Relaxed structures: BaYAgSe3

Biaxial strain was applied to BaYAgSe3 in the (001) plane. Positive strain is tensile. The atoms and the rest of the lattice relaxed, so that the only stress is the imposed one.

BaYAgSe3 (Cmcm), relaxed in r2SCAN (VASP):
{"group": "Cmcm", "cell": {"a": 4.274, "b": 14.217, "c": 10.748}, "sites": [["Ag", "4c", 0, 0.4689, 0.75], ["Ba", "4c", 0, 0.2498, 0.25], ["Se", "4c", 0, 0.0786, 0.75], ["Se", "8f", 0, 0.3643, 0.5502], ["Y", "4a", 0, 0, 0]]}

BaYAgSe3 (Cmcm), relaxed in PBEsol (GPAW):
{"group": "Cmcm", "cell": {"a": 4.212, "b": 14.006, "c": 10.575}, "sites": [["Ag", "4c", 0, 0.469, 0.25], ["Ba", "4c", 0, 0.2488, 0.75], ["Se", "4c", 0, 0.0793, 0.25], ["Se", "8f", 0, 0.3626, 0.0495], ["Y", "4a", 0, 0, 0]]}

BaYAgSe3 (Cmcm), -2% biaxial strain in the (001) plane, relaxed in r2SCAN (VASP):
{"group": "Cmcm", "cell": {"a": 4.188, "b": 13.933, "c": 10.872}, "sites": [["Ag", "4c", 0, 0.4647, 0.75], ["Ba", "4c", 0, 0.2495, 0.25], ["Se", "4c", 0, 0.0777, 0.75], ["Se", "8f", 0, 0.3617, 0.5498], ["Y", "4a", 0, 0, 0]]}

BaYAgSe3 (Cmcm), -2% biaxial strain in the (001) plane, relaxed in PBEsol (GPAW):
{"group": "Cmcm", "cell": {"a": 4.128, "b": 13.726, "c": 10.696}, "sites": [["Ag", "4c", 0, 0.4646, 0.25], ["Ba", "4c", 0, 0.2488, 0.75], ["Se", "4c", 0, 0.0781, 0.25], ["Se", "8f", 0, 0.3597, 0.0489], ["Y", "4a", 0, 0, 0]]}

BaYAgSe3 (Cmcm), -1% biaxial strain in the (001) plane, relaxed in r2SCAN (VASP):
{"group": "Cmcm", "cell": {"a": 4.231, "b": 14.075, "c": 10.809}, "sites": [["Ag", "4c", 0, 0.4668, 0.75], ["Ba", "4c", 0, 0.2496, 0.25], ["Se", "4c", 0, 0.0781, 0.75], ["Se", "8f", 0, 0.363, 0.55], ["Y", "4a", 0, 0, 0]]}

BaYAgSe3 (Cmcm), -1% biaxial strain in the (001) plane, relaxed in PBEsol (GPAW):
{"group": "Cmcm", "cell": {"a": 4.17, "b": 13.866, "c": 10.635}, "sites": [["Ag", "4c", 0, 0.4668, 0.75], ["Ba", "4c", 0, 0.2488, 0.25], ["Se", "4c", 0, 0.0787, 0.75], ["Se", "8f", 0, 0.3612, 0.5492], ["Y", "4a", 0, 0, 0]]}

BaYAgSe3 (Cmcm), +1% biaxial strain in the (001) plane, relaxed in r2SCAN (VASP):
{"group": "Cmcm", "cell": {"a": 4.316, "b": 14.359, "c": 10.688}, "sites": [["Ag", "4c", 0, 0.471, 0.25], ["Ba", "4c", 0, 0.2501, 0.75], ["Se", "4c", 0, 0.079, 0.25], ["Se", "8f", 0, 0.3656, 0.0505], ["Y", "4a", 0, 0, 0]]}

BaYAgSe3 (Cmcm), +1% biaxial strain in the (001) plane, relaxed in PBEsol (GPAW):
{"group": "Cmcm", "cell": {"a": 4.254, "b": 14.146, "c": 10.517}, "sites": [["Ag", "4c", 0, 0.4712, 0.25], ["Ba", "4c", 0, 0.2488, 0.75], ["Se", "4c", 0, 0.0799, 0.25], ["Se", "8f", 0, 0.364, 0.0499], ["Y", "4a", 0, 0, 0]]}

BaYAgSe3 (Cmcm), +2% biaxial strain in the (001) plane, relaxed in r2SCAN (VASP):
{"group": "Cmcm", "cell": {"a": 4.359, "b": 14.501, "c": 10.63}, "sites": [["Ag", "4c", 0, 0.4731, 0.75], ["Ba", "4c", 0, 0.2503, 0.25], ["Se", "4c", 0, 0.0794, 0.75], ["Se", "8f", 0, 0.3668, 0.5507], ["Y", "4a", 0, 0, 0]]}

BaYAgSe3 (Cmcm), +2% biaxial strain in the (001) plane, relaxed in PBEsol (GPAW):
{"group": "Cmcm", "cell": {"a": 4.296, "b": 14.286, "c": 10.459}, "sites": [["Ag", "4c", 0, 0.4735, 0.25], ["Ba", "4c", 0, 0.2489, 0.75], ["Se", "4c", 0, 0.0805, 0.25], ["Se", "8f", 0, 0.3654, 0.0503], ["Y", "4a", 0, 0, 0]]}

BaYAgSe3 (Cmcm), +2% biaxial strain in the (001) plane, other dimensions held, relaxed in r2SCAN (VASP):
{"group": "Cmcm", "cell": {"a": 4.359, "b": 14.501, "c": 10.748}, "sites": [["Ag", "4c", 0, 0.4723, 0.75], ["Ba", "4c", 0, 0.2503, 0.25], ["Se", "4c", 0, 0.0788, 0.75], ["Se", "8f", 0, 0.3672, 0.5513], ["Y", "4a", 0, 0, 0]]}

BaYAgSe3 (Cmcm), +2% biaxial strain in the (001) plane, other dimensions held, relaxed in PBEsol (GPAW):
{"group": "Cmcm", "cell": {"a": 4.296, "b": 14.286, "c": 10.576}, "sites": [["Ag", "4c", 0, 0.4726, 0.25], ["Ba", "4c", 0, 0.249, 0.75], ["Se", "4c", 0, 0.0797, 0.25], ["Se", "8f", 0, 0.3657, 0.0508], ["Y", "4a", 0, 0, 0]]}
